Relaxed structures: SnGe

One point defect at a time was put into SnGe: Sn-on-Ge antisite (site 1 of 3); Ge-on-Sn antisite (site 1 of 3); Sn vacancy (site 2 of 3). The perfect cell has 36 atoms. Its lattice was held, and the atoms relaxed.

A neutral Sn-on-Ge antisite (site 1 of 3) in SnGe (P-6m2), 36-atom cell, relaxed in r2SCAN:
{"group": "P31m", "cell": {"a": 7.488, "c": 21.395}, "sites": [["Ge", "1a", 0, 0, 0.1015], ["Ge", "1a", 0, 0, 0.7762], ["Ge", "1a", 0, 0, 0.8918], ["Ge", "2b", "1/3", "2/3", 0.1085], ["Ge", "2b", "1/3", "2/3", 0.2241], ["Ge", "2b", "1/3", "2/3", 0.7741], ["Ge", "2b", "1/3", "2/3", 0.8893], ["Ge", "3c", 0, 0.6632, 0.3933], ["Ge", "3c", 0, 0.6684, 0.6094], ["Sn", "1a", 0, 0, 0.224], ["Sn", "1a", 0, 0, 0.4327], ["Sn", "1a", 0, 0, 0.5661], ["Sn", "2b", "1/3", "2/3", 0.4363], ["Sn", "2b", "1/3", "2/3", 0.5689], ["Sn", "3c", 0, 0.6508, 0.2695], ["Sn", "3c", 0, 0.6633, 0.0642], ["Sn", "3c", 0, 0.6642, 0.9316], ["Sn", "3c", 0, 0.6682, 0.7335]]}

A neutral Sn-on-Ge antisite (site 1 of 3) in SnGe (P-6m2), 36-atom cell, relaxed in PBEsol:
{"group": "P31m", "cell": {"a": 7.488, "c": 21.234}, "sites": [["Ge", "1a", 0, 0, 0.1011], ["Ge", "1a", 0, 0, 0.7762], ["Ge", "1a", 0, 0, 0.8924], ["Ge", "2b", "1/3", "2/3", 0.1082], ["Ge", "2b", "1/3", "2/3", 0.2243], ["Ge", "2b", "1/3", "2/3", 0.7736], ["Ge", "2b", "1/3", "2/3", 0.8896], ["Ge", "3c", 0, 0.6632, 0.3938], ["Ge", "3c", 0, 0.6686, 0.609], ["Sn", "1a", 0, 0, 0.2243], ["Sn", "1a", 0, 0, 0.4325], ["Sn", "1a", 0, 0, 0.566], ["Sn", "2b", "1/3", "2/3", 0.4364], ["Sn", "2b", "1/3", "2/3", 0.5691], ["Sn", "3c", 0, 0.6507, 0.2695], ["Sn", "3c", 0, 0.6633, 0.0643], ["Sn", "3c", 0, 0.6641, 0.9316], ["Sn", "3c", 0, 0.6684, 0.7336]]}

A neutral Ge-on-Sn antisite (site 1 of 3) in SnGe (P-6m2), 36-atom cell, relaxed in r2SCAN:
{"group": "P31m", "cell": {"a": 7.488, "c": 21.395}, "sites": [["Ge", "1a", 0, 0, 0.0672], ["Ge", "1a", 0, 0, 0.392], ["Ge", "1a", 0, 0, 0.608], ["Ge", "2b", "1/3", "2/3", 0.3889], ["Ge", "2b", "1/3", "2/3", 0.6099], ["Ge", "3c", 0, 0.3169, 0.1061], ["Ge", "3c", 0, 0.3293, 0.2224], ["Ge", "3c", 0, 0.3307, 0.8933], ["Ge", "3c", 0, 0.3312, 0.7773], ["Sn", "1a", 0, 0, 0.2676], ["Sn", "1a", 0, 0, 0.7328], ["Sn", "1a", 0, 0, 0.9402], ["Sn", "2b", "1/3", "2/3", 0.0671], ["Sn", "2b", "1/3", "2/3", 0.2636], ["Sn", "2b", "1/3", "2/3", 0.7348], ["Sn", "2b", "1/3", "2/3", 0.9344], ["Sn", "3c", 0, 0.3348, 0.5665], ["Sn", "3c", 0, 0.3352, 0.4326]]}

A neutral Ge-on-Sn antisite (site 1 of 3) in SnGe (P-6m2), 36-atom cell, relaxed in PBEsol:
{"group": "P31m", "cell": {"a": 7.488, "c": 21.234}, "sites": [["Ge", "1a", 0, 0, 0.0672], ["Ge", "1a", 0, 0, 0.3925], ["Ge", "1a", 0, 0, 0.6079], ["Ge", "2b", "1/3", "2/3", 0.3892], ["Ge", "2b", "1/3", "2/3", 0.6099], ["Ge", "3c", 0, 0.317, 0.1056], ["Ge", "3c", 0, 0.3295, 0.2228], ["Ge", "3c", 0, 0.3306, 0.8934], ["Ge", "3c", 0, 0.3312, 0.7765], ["Sn", "1a", 0, 0, 0.2672], ["Sn", "1a", 0, 0, 0.7334], ["Sn", "1a", 0, 0, 0.9396], ["Sn", "2b", "1/3", "2/3", 0.0672], ["Sn", "2b", "1/3", "2/3", 0.2631], ["Sn", "2b", "1/3", "2/3", 0.7357], ["Sn", "2b", "1/3", "2/3", 0.9338], ["Sn", "3c", 0, 0.3348, 0.5671], ["Sn", "3c", 0, 0.3353, 0.4327]]}
